Relaxed structures: Al2GaP3

One point defect at a time was put into Al2GaP3: Al-on-P antisite (next to 4 Al); Ga-on-P antisite (next to 1 Al and 3 Ga); Al interstitial. The perfect cell has 24 atoms. Its lattice was held, and the atoms relaxed.

A neutral Al-on-P antisite (next to 4 Al) in Al2GaP3 (P3m1), 24-atom cell, relaxed in PBE (VASP):
{"group": "P3m1", "cell": {"a": 7.788, "c": 9.532}, "sites": [["Al", "1b", "1/3", "2/3", 0.0206], ["Al", "1b", "1/3", "2/3", 0.7603], ["Al", "1c", "2/3", "1/3", 0.6681], ["Al", "3d", 0.158, 0.3159, 0.6563], ["Al", "3d", 0.3347, 0.1673, 0.0013], ["Ga", "1a", 0, 0, 0.3205], ["Ga", "3d", 0.5022, 0.0043, 0.3364], ["P", "1a", 0, 0, 0.074], ["P", "1c", "2/3", "1/3", 0.4235], ["P", "3d", 0.1642, 0.3284, 0.4105], ["P", "3d", 0.3353, 0.1676, 0.7513], ["P", "3d", 0.5024, 0.0048, 0.0886]]}

A neutral Ga-on-P antisite (next to 1 Al and 3 Ga) in Al2GaP3 (P3m1), 24-atom cell, relaxed in PBE (VASP):
{"group": "P3m1", "cell": {"a": 7.788, "c": 9.532}, "sites": [["Al", "1a", 0, 0, 0.6863], ["Al", "1c", "2/3", "1/3", 0.9913], ["Al", "3d", 0.0004, 0.5002, 0.6668], ["Al", "3d", 0.1688, 0.3375, 0.0022], ["Ga", "1a", 0, 0, 0.4311], ["Ga", "1b", "1/3", "2/3", 0.3353], ["Ga", "3d", 0.3402, 0.1701, 0.3242], ["P", "1b", "1/3", "2/3", 0.0888], ["P", "1c", "2/3", "1/3", 0.7439], ["P", "3d", 0.1694, 0.3389, 0.7545], ["P", "3d", 0.3364, 0.1682, 0.0765], ["P", "3d", 0.5001, 0.0001, 0.4169]]}

A neutral Al interstitial in Al2GaP3 (P3m1), 24-atom cell, spin-polarized, relaxed in PBE (VASP):
{"group": "P3m1", "cell": {"a": 7.788, "c": 9.532}, "sites": [["Al", "1a", 0, 0, 0.661], ["Al", "1c", "2/3", "1/3", 0.0066], ["Al", "1c", "2/3", "1/3", 0.4944], ["Al", "3d", 0.0092, 0.5046, 0.6658], ["Al", "3d", 0.1654, 0.3307, 0.9914], ["Ga", "1b", "1/3", "2/3", 0.3074], ["Ga", "3d", 0.3223, 0.1612, 0.3231], ["P", "1a", 0, 0, 0.4147], ["P", "1b", "1/3", "2/3", 0.0591], ["P", "1c", "2/3", "1/3", 0.7528], ["P", "3d", 0.0051, 0.5025, 0.4122], ["P", "3d", 0.1648, 0.3296, 0.7439], ["P", "3d", 0.3309, 0.1655, 0.0759]]}
